Trigonal Ru3Ge2 from first principles

This crystal was built from Rh3Ge2 (P-3m1) by replacing Rh by Ru.

How was it computed?
PBEsol: plane-wave DFT (our DFT code), gave the structure
HSE06: hybrid DFT (our DFT code), relaxed for itself

Computing times, on virtual CPUs of a shared Intel Xeon server
Method | k-points | One run
PBEsol (our DFT code) | 11×11×8 | 53 s on 1 CPU
r2SCAN (our DFT code) | 11×11×8 | 89 s on 1 CPU
HSE06 (our DFT code) | 9×9×7 | 58 s on 6 CPUs
RPA@r2SCAN (VASP) | n/a | not given
PBEsol+DMFT (w2dynamics) | 14×14×10 | not given
One run is the wall time to compute the 5-atom cell from scratch, at fixed geometry with those k-points, plus any analysis of its bands, orbitals and charges, which differs between methods. The RPA's time for a cell covers about twenty starts of its program, on the primitive cell and several k-meshes, which count as one run. DMFT's k-points and times are for primitive cells, which can have fewer atoms, and one run covers its bands and all the iterations of its loop.

PBEsol: This metal's shear constants change too much with the k-mesh or smearing to give. The plasma energy is the unscreened one, from the bands' slopes on the Fermi surface, which was sampled on a fine grid of its own, and not on the k-mesh. It is not the plasmon's energy, which is shifted by transitions between bands. Among metals that have been measured, Drude fits to optical data mostly come within 10% of such values for simple and noble metals. They are up to about 40% lower for transition metals and their compounds, and lower still for strongly correlated ones. The mean over directions is a root mean square. The resistivity is only the part that phonons cause in a perfect, ordered crystal, by the Boltzmann equation with harmonic phonons and no thermal expansion. In tests, half of 74 compounds measured 1.1 to 2 times r2SCAN's value, or 1.2 to 2.1 times PBEsol's, in part from their defects. A quarter measured more, carbides often several times as much, and a few about a third less than was computed. With a mean free path under about 3 nm a real metal's resistivity begins to saturate. That is left out, and may be why PBEsol puts titanium's and vanadium's about 25% high. The mean over directions is the inverse of the mean conductivity, and is near a polycrystal's value. HSE06 tends to make a metal's bands too wide and its moments too large, so a GGA is often nearer to measurement.

What does the calculation predict?
Property | Method and value
Formation energy (eV/atom) | PBEsol gives 0.041, HSE06 gives −0.019
Volume per atom (Å³) | PBEsol gives 14.83, HSE06 gives 14.79
Resistivity from phonons at 300 K (mean over directions), in μΩ cm | PBEsol gives 33.2
Drude plasma energy (mean over directions), in eV | PBEsol gives 6.28

It has no band gap in PBEsol, and the states at the Fermi level are mainly Ru d. It has none in HSE06 either. Dynamical mean-field theory (PBEsol+DMFT in w2dynamics; U = 4.7 eV and J = 0.62 eV on Ru d) describes the paramagnet at 600 K. Such results depend on U and J. The paramagnet is a Fermi liquid. It has a mass enhancement of 1.3 and no large unscreened d moment.

What is known of its stability?
At 0 K, PBEsol finds no imaginary vibration in a supercell of 160 atoms, though r2SCAN in our DFT code finds an imaginary vibration in a supercell of 160 atoms, which may only come from too few k-points. In PBEsol it is unstable against its elements. The RPA's numerical error is about 5 meV per atom in a crystal with a clear gap and 15 in one without, or at times three times that, so it doesn't resolve smaller differences. In RPA@r2SCAN (VASP), at the PBEsol geometry and so with some strain energy, this crystal's formation energy from the elements is 0.074 eV/atom.

Where are the atoms?
The crystal is trigonal, P-3m1 (No. 164), with a = 4.085 Å, c = 5.130 Å. Its sites are Ge 2d (2/3, 1/3, 0.198); Ru 1a (0, 0, 0), 2d (1/3, 2/3, 0.324).